Relaxed structures: Li7VN4

One point defect at a time was put into Li7VN4: N-on-Li antisite (next to 4 Li, 4 N and 2 V); V-on-Li antisite (next to 4 Li, 4 N and 2 V); V vacancy. The perfect cell has 48 atoms. Its lattice was held, and the atoms relaxed.

Li7VN4 (P42/nmc), relaxed in PBEsol:
{"group": "P4_2/nmc", "origin": 2, "cell": {"a": 6.694, "c": 4.832}, "sites": [["Li", "2a", 0.25, 0.75, 0.25], ["Li", "4d", 0.25, 0.25, 0.3326], ["Li", "8f", 0.0135, 0.5135, 0.25], ["N", "8g", 0.0248, 0.75, 0.9622], ["V", "2b", 0.25, 0.75, 0.75]]}

A neutral N-on-Li antisite (next to 4 Li, 4 N and 2 V) in Li7VN4 (P42/nmc), 48-atom cell, relaxed in PBEsol:
48
Lattice="-6.6937 0 -4.8325 6.6937 0 -4.8325 0 -6.6937 -4.8325" pbc="T T T"
Li -1.472 -5.246 -12.101
Li 1.492 -5.083 -11.983
Li -0.113 -3.355 -11.63
N -0.042 -1.468 -10.658
N -0.017 -5.134 -10.641
Li -3.171 -6.63 -10.113
Li -1.738 -4.898 -9.655
Li 1.742 -4.93 -9.655
Li -3.352 -3.379 -9.651
Li 3.363 -3.36 -9.656
Li 1.762 -1.867 -9.713
Li -0.01 -3.385 -9.162
N -4.86 -6.429 -8.958
N 5.02 -6.667 -8.76
N -1.524 -6.688 -8.646
N 1.47 -6.681 -8.639
N -4.869 -3.359 -8.26
N 1.871 -3.33 -8.3
N 4.881 -3.345 -8.251
N -1.853 -3.335 -8.246
N 1.163 -0.453 -8.181
Li 3.272 -6.623 -7.668
Li -0.02 -6.637 -7.255
Li -1.663 -5.149 -7.266
Li 1.506 -5.04 -7.308
V 3.379 -3.359 -7.251
V -3.361 -3.321 -7.232
Li -1.453 -1.377 -7.245
Li 1.451 -1.808 -6.947
Li -0.328 -3.374 -6.716
N 3.351 -4.863 -6.254
N -3.388 -4.837 -6.223
N 3.346 -1.874 -6.194
N -3.378 -1.815 -6.193
N -0.086 -5.154 -5.869
N -0.052 -1.627 -5.7
Li 3.327 0 -5.22
Li 1.679 -4.779 -5.071
Li -1.799 -4.915 -4.863
V -0.024 -0.017 -4.87
Li -1.783 -1.773 -4.779
Li 4.866 -1.785 -4.808
V 6.59 -0.011 -4.801
Li 1.757 -1.762 -4.715
Li -0.024 -3.301 -4.383
Li -3.346 -0.085 -2.785
Li -1.582 -1.566 -2.404
Li 1.547 -1.558 -2.404

A neutral N-on-Li antisite (next to 4 Li, 4 N and 2 V) in Li7VN4 (P42/nmc), 48-atom cell, relaxed in r2SCAN:
48
Lattice="-6.7079 0 -4.8417 6.7079 0 -4.8417 0 -6.7079 -4.8417" pbc="T T T"
Li -1.481 -5.254 -12.123
Li 1.495 -5.09 -11.996
Li -0.11 -3.364 -11.666
N -0.018 -5.146 -10.66
N -0.041 -1.469 -10.677
Li -3.174 -6.645 -10.127
Li -1.745 -4.908 -9.672
Li 1.745 -4.942 -9.669
Li -3.36 -3.384 -9.67
Li 3.367 -3.368 -9.674
Li 1.764 -1.88 -9.735
Li -0.013 -3.397 -9.194
N -4.864 -6.44 -8.97
N 5.032 -6.682 -8.779
N -1.526 -6.702 -8.661
N 1.472 -6.698 -8.654
N -4.88 -3.366 -8.276
N 4.885 -3.351 -8.268
N -1.86 -3.342 -8.264
N 1.871 -3.34 -8.313
N 1.171 -0.443 -8.199
Li 3.28 -6.644 -7.676
Li -0.021 -6.652 -7.268
Li -1.66 -5.154 -7.277
Li 1.514 -5.059 -7.321
V 3.382 -3.367 -7.265
Li -1.462 -1.391 -7.258
V -3.37 -3.329 -7.246
Li 1.456 -1.802 -6.961
Li -0.306 -3.381 -6.746
N 3.357 -4.871 -6.265
N -3.395 -4.846 -6.234
N 3.35 -1.879 -6.205
N -3.387 -1.822 -6.205
N -0.085 -5.165 -5.879
N -0.051 -1.627 -5.714
Li 3.331 0 -5.22
Li 1.685 -4.79 -5.079
Li -1.804 -4.923 -4.873
V -0.024 -0.018 -4.878
Li -1.788 -1.779 -4.789
Li 4.874 -1.79 -4.819
V 6.601 -0.012 -4.81
Li 1.757 -1.768 -4.725
Li -0.029 -3.309 -4.402
Li -3.346 -0.069 -2.778
Li -1.589 -1.57 -2.41
Li 1.551 -1.561 -2.409

A neutral V-on-Li antisite (next to 4 Li, 4 N and 2 V) in Li7VN4 (P42/nmc), 48-atom cell, relaxed in PBEsol:
{"group": "I-42m", "cell": {"a": 9.466, "c": 9.665}, "sites": [["Li", "2a", 0, 0, 0], ["Li", "4d", 0, 0.5, 0.25], ["Li", "8f", 0, 0.2362, 0], ["Li", "8g", 0, 0.2481, 0.5], ["Li", "8i", 0.2408, 0.2408, 0.7125], ["Li", "8i", 0.2499, 0.2499, 0.9662], ["Li", "16j", 0.0067, 0.263, 0.2521], ["N", "8i", 0.1119, 0.1119, 0.3725], ["N", "8i", 0.1136, 0.1136, 0.8565], ["N", "16j", 0.1118, 0.3878, 0.1075], ["V", "2b", 0, 0, 0.5], ["V", "4c", 0, 0.5, 0], ["V", "4e", 0, 0, 0.2447]]}

A neutral V-on-Li antisite (next to 4 Li, 4 N and 2 V) in Li7VN4 (P42/nmc), 48-atom cell, relaxed in r2SCAN:
{"group": "I-42m", "cell": {"a": 9.486, "c": 9.683}, "sites": [["Li", "2a", 0, 0, 0], ["Li", "4d", 0, 0.5, 0.25], ["Li", "8f", 0, 0.2362, 0], ["Li", "8g", 0, 0.2482, 0.5], ["Li", "8i", 0.2432, 0.2432, 0.7154], ["Li", "8i", 0.2499, 0.2499, 0.968], ["Li", "16j", 0.0048, 0.2632, 0.252], ["N", "8i", 0.1127, 0.1127, 0.3723], ["N", "8i", 0.1138, 0.1138, 0.8563], ["N", "16j", 0.1114, 0.3878, 0.1075], ["V", "2b", 0, 0, 0.5], ["V", "4c", 0, 0.5, 0], ["V", "4e", 0, 0, 0.2451]]}

A neutral V vacancy in Li7VN4 (P42/nmc), 48-atom cell, spin-polarized, relaxed in PBEsol:
{"group": "I-42m", "cell": {"a": 9.466, "c": 9.665}, "sites": [["Li", "4c", 0, 0.5, 0], ["Li", "4e", 0, 0, 0.2127], ["Li", "8f", 0, 0.2452, 0], ["Li", "8g", 0, 0.2649, 0.5], ["Li", "8i", 0.2369, 0.2369, 0.7232], ["Li", "8i", 0.2499, 0.2499, 0.4726], ["Li", "16j", 0.0108, 0.2358, 0.2561], ["N", "8i", 0.1117, 0.1117, 0.6073], ["N", "8i", 0.1338, 0.1338, 0.1174], ["N", "16j", 0.1088, 0.3842, 0.8565], ["V", "2b", 0, 0, 0.5], ["V", "4d", 0, 0.5, 0.25]]}

A neutral V vacancy in Li7VN4 (P42/nmc), 48-atom cell, spin-polarized, relaxed in r2SCAN:
{"group": "I-42m", "cell": {"a": 9.486, "c": 9.683}, "sites": [["Li", "4c", 0, 0.5, 0], ["Li", "4e", 0, 0, 0.2201], ["Li", "8f", 0, 0.2496, 0], ["Li", "8g", 0, 0.2642, 0.5], ["Li", "8i", 0.238, 0.238, 0.7222], ["Li", "8i", 0.248, 0.248, 0.4739], ["Li", "16j", 0.0072, 0.2367, 0.2531], ["N", "8i", 0.1116, 0.1116, 0.6075], ["N", "8i", 0.1335, 0.1335, 0.118], ["N", "16j", 0.1106, 0.386, 0.8563], ["V", "2b", 0, 0, 0.5], ["V", "4d", 0, 0.5, 0.25]]}
